Relaxed structures: In3GaAlSb5

One point defect at a time was put into In3GaAlSb5: In vacancy (site 1 of 3); Ga-on-Sb antisite (site 4 of 5). The perfect cell has 40 atoms. Its lattice was held, and the atoms relaxed.

In3GaAlSb5 (R3m), relaxed in PBEsol:
{"group": "R3m", "cell": {"a": 4.504, "c": 55.158}, "sites": [["Al", "3a", 0, 0, 0.2018], ["Ga", "3a", 0, 0, 0.5981], ["In", "3a", 0, 0, 0.4001], ["In", "3a", 0, 0, 0.8027], ["In", "3a", 0, 0, 0.9976], ["Sb", "3a", 0, 0, 0.0486], ["Sb", "3a", 0, 0, 0.2502], ["Sb", "3a", 0, 0, 0.4511], ["Sb", "3a", 0, 0, 0.6461], ["Sb", "3a", 0, 0, 0.8539]]}

A neutral In vacancy (site 1 of 3) in In3GaAlSb5 (R3m), 40-atom cell, relaxed in PBEsol:
{"group": "R3m", "cell": {"a": 9.007, "c": 55.158}, "sites": [["Al", "3a", 0, 0, 0.2959], ["Al", "9b", 0.0019, 0.5009, 0.2977], ["Ga", "3a", 0, 0, 0.901], ["Ga", "9b", 0.1686, 0.3372, 0.2321], ["In", "3a", 0, 0, 0.1008], ["In", "3a", 0, 0, 0.6991], ["In", "9b", 0.0211, 0.5106, 0.1022], ["In", "9b", 0.1674, 0.3347, 0.0304], ["In", "9b", 0.1742, 0.3485, 0.8374], ["Sb", "3a", 0, 0, 0.0492], ["Sb", "3a", 0, 0, 0.2467], ["Sb", "3a", 0, 0, 0.4619], ["Sb", "3a", 0, 0, 0.6471], ["Sb", "3a", 0, 0, 0.8528], ["Sb", "9b", 0.0018, 0.5009, 0.249], ["Sb", "9b", 0.0036, 0.5018, 0.4523], ["Sb", "9b", 0.0039, 0.502, 0.0505], ["Sb", "9b", 0.1674, 0.3348, 0.9788], ["Sb", "9b", 0.1924, 0.3848, 0.184]]}

A neutral Ga-on-Sb antisite (site 4 of 5) in In3GaAlSb5 (R3m), 40-atom cell, spin-polarized, relaxed in PBEsol:
{"group": "R3m", "cell": {"a": 9.007, "c": 55.158}, "sites": [["Al", "3a", 0, 0, 0.2964], ["Al", "9b", 0.1673, 0.3345, 0.6309], ["Ga", "3a", 0, 0, 0.2504], ["Ga", "3a", 0, 0, 0.9028], ["Ga", "9b", 0.0215, 0.5108, 0.9037], ["In", "3a", 0, 0, 0.0998], ["In", "3a", 0, 0, 0.5027], ["In", "3a", 0, 0, 0.6967], ["In", "9b", 0.0001, 0.5, 0.0996], ["In", "9b", 0.0001, 0.5, 0.6968], ["In", "9b", 0.1674, 0.3347, 0.836], ["Sb", "3a", 0, 0, 0.0487], ["Sb", "3a", 0, 0, 0.4516], ["Sb", "3a", 0, 0, 0.6455], ["Sb", "3a", 0, 0, 0.8544], ["Sb", "9b", 0, 0.5, 0.8552], ["Sb", "9b", 0.0002, 0.5001, 0.4515], ["Sb", "9b", 0.0035, 0.5018, 0.249], ["Sb", "9b", 0.1667, 0.3334, 0.3819], ["Sb", "9b", 0.1672, 0.3345, 0.9789]]}
